Relaxed structures: TiAg

Films of TiAg with (100) faces were cut to different thicknesses. Each has the bulk's composition, and bare surfaces. Indices refer to the conventional cell of the ordered crystal (P4/nmm). On the cubic axes of the simpler crystal in which Ti and Ag aren't told apart, (100) is of the type {110}. The in-plane lattice was held at the bulk's, and all atoms relaxed.

TiAg (P4/nmm), relaxed in LDA:
{"group": "P4/nmm", "origin": 2, "cell": {"a": 2.841, "c": 7.937}, "sites": [["Ag", "2c", 0.25, 0.25, 0.3733], ["Ti", "2c", 0.25, 0.25, 0.8827]]}

The (100) surface of TiAg (P4/nmm), 4.3 Å film, relaxed in LDA:
6
Lattice="2.8413 0 0 0 7.9366 0 0 0 15.8414" pbc="T T F"
Ag 0 2.897 6.467
Ti 0 7.064 6.708
Ti 1.421 1.036 7.921
Ag 1.421 4.883 7.921
Ti 0 7.064 9.134
Ag 0 2.897 9.375

The (100) surface of TiAg (P4/nmm), 5.7 Å film, relaxed in LDA:
8
Lattice="2.8413 0 0 0 7.9366 0 0 0 17.262" pbc="T T F"
Ag 0 2.77 6.531
Ti 0 7.207 6.652
Ag 1.421 4.908 7.691
Ti 1.421 1.017 8.03
Ti 0 6.919 9.232
Ag 0 3.029 9.571
Ti 1.421 0.73 10.61
Ag 1.421 5.167 10.731

The (100) surface of TiAg (P4/nmm), 7.1 Å film, relaxed in LDA:
10
Lattice="2.8413 0 0 0 7.9366 0 0 0 18.6827" pbc="T T F"
Ag 0 2.709 6.518
Ti 0 7.212 6.673
Ag 1.421 4.955 7.605
Ti 1.421 0.953 8.067
Ag 0 3.194 9.341
Ti 0 6.861 9.341
Ti 1.421 0.953 10.616
Ag 1.421 4.955 11.078
Ti 0 7.212 12.01
Ag 0 2.709 12.165

The (100) surface of TiAg (P4/nmm), 8.5 Å film, relaxed in LDA:
12
Lattice="2.8413 0 0 0 7.9366 0 0 0 20.1034" pbc="T T F"
Ag 0 2.71 6.509
Ti 0 7.203 6.71
Ag 1.421 4.942 7.655
Ti 1.421 0.974 8.084
Ag 0 3.062 9.319
Ti 0 6.928 9.346
Ti 1.421 1.008 10.757
Ag 1.421 4.874 10.785
Ti 0 6.963 12.019
Ag 0 2.994 12.448
Ti 1.421 0.733 13.394
Ag 1.421 5.226 13.595
